BiSb3PO4Cl (Cm)

BiSb3PO4Cl was derived from Bi4PO4Cl (C2/m; itself made from Bi2O2Se by substitution) by replacing 75% of the Bi by Sb in an ordered pattern.

The geometry is from PBE (VASP, 520 eV cutoff) under symmetry constraints. Values from the machine-learned potential MACE-MPA-0 follow a separate relaxation.

Computing times, on virtual CPUs of a shared server
Method | k-points | One run
PBE (VASP) | 7×7×3 | 2.8 min on 2 CPUs
MACE-MPA-0 | n/a | under 1 s on 1 CPU
One run is the wall time to compute the 10-atom cell from scratch, at fixed geometry with those k-points, plus any analysis of its bands, orbitals and charges, which differs between methods.

A machine-learned potential finds that this structure, once disturbed, distorts and gains at least 10 meV per atom. Spin-orbit coupling is left out of the properties listed below, though the crystal holds Bi. The formation energy's elemental references include orthorhombic P.

data_BiSb3PO4Cl
_symmetry_space_group_name_H-M 'Cm'
_symmetry_Int_Tables_number 8
_cell_length_a 12.521
_cell_length_b 3.792
_cell_length_c 7.955
_cell_angle_alpha 90
_cell_angle_beta 103.12
_cell_angle_gamma 90
loop_
_atom_site_label
_atom_site_fract_x
_atom_site_fract_y
_atom_site_fract_z
O1 0.2518 0 0.8876
O2 0.7485 0 0.6244
O3 0.2576 0 0.364
O4 0.7562 0 0.1033
P1 0.0116 0 0.5369
Cl1 0.019 0 0.0272
Sb1 0.6616 0 0.8352
Sb2 0.3548 0 0.6053
Bi1 0.6045 0 0.365
Sb3 0.3344 0 0.151

Bi has 2 Cl at 3.26, 3 O at 2.41 to 2.70 and 2 P at 2.75 Å.

Property | PBE | MACE-MPA-0
Band gap (eV) | 0.57 | n/a
Formation energy (eV/atom) | −0.912 | −1.017
Volume per atom (Å³) | 18.39 | 19.31
Harmonic-mean electron mass (m_e) | 0.316 | n/a
Harmonic-mean hole mass (m_e) | 0.79 | n/a

In PBE the gap is direct; the valence edge is mainly O p, P p and Sb s; the conduction edge is mainly Bi p and Sb p. mBJ in the program VASP has no result, as it failed a test of convergence.

At 0 K, MACE-MPA-0 finds a vibration that is very soft or unstable.